Relaxed structures: CdMnS2

A uniaxial stress strained CdMnS2 along [010]. Positive strain is tensile. Indices refer to the conventional cell of the ordered crystal (Cm). On the hexagonal axes of the simpler crystal in which Mn and Cd aren't told apart, [010] is of the type <11-20>. The atoms and the rest of the lattice relaxed, so that the only stress is the imposed one.

CdMnS2 (Cm), -0.8% uniaxial strain along [010], spin-polarized, relaxed in PBEsol (VASP):
{"group": "Cm", "cell": {"a": 6.85, "b": 3.978, "c": 6.547, "beta": 90.66}, "sites": [["Cd", "2a", 0.3356, 0, 0.0075], ["Mn", "2a", 0.1635, 0.5, 0.4948], ["S", "2a", 0.1681, 0.5, 0.8551], ["S", "2a", 0.3329, 0, 0.3926]]}

CdMnS2 (Cm), -1.6% uniaxial strain along [010], spin-polarized, relaxed in PBEsol (VASP):
{"group": "Cm", "cell": {"a": 6.876, "b": 3.946, "c": 6.56, "beta": 90.61}, "sites": [["Cd", "2a", 0.1642, 0.5, 0.992], ["Mn", "2a", 0.3367, 0, 0.5047], ["S", "2a", 0.1655, 0.5, 0.608], ["S", "2a", 0.3336, 0, 0.1453]]}

CdMnS2 (Cm), -2.4% uniaxial strain along [010], spin-polarized, relaxed in PBEsol (VASP):
{"group": "Cm", "cell": {"a": 6.901, "b": 3.914, "c": 6.573, "beta": 90.57}, "sites": [["Cd", "2a", 0.1639, 0.5, 0.9915], ["Mn", "2a", 0.337, 0, 0.5042], ["S", "2a", 0.1639, 0.5, 0.6085], ["S", "2a", 0.3352, 0, 0.1458]]}

CdMnS2 (Cm), -2.4% uniaxial strain along [010], other dimensions held, spin-polarized, relaxed in PBEsol (VASP):
{"group": "Cm", "cell": {"a": 6.824, "b": 3.914, "c": 6.533, "beta": 90.73}, "sites": [["Cd", "2a", 0.1636, 0.5, 0.9908], ["Mn", "2a", 0.3371, 0, 0.5049], ["S", "2a", 0.1658, 0.5, 0.6078], ["S", "2a", 0.3335, 0, 0.1465]]}
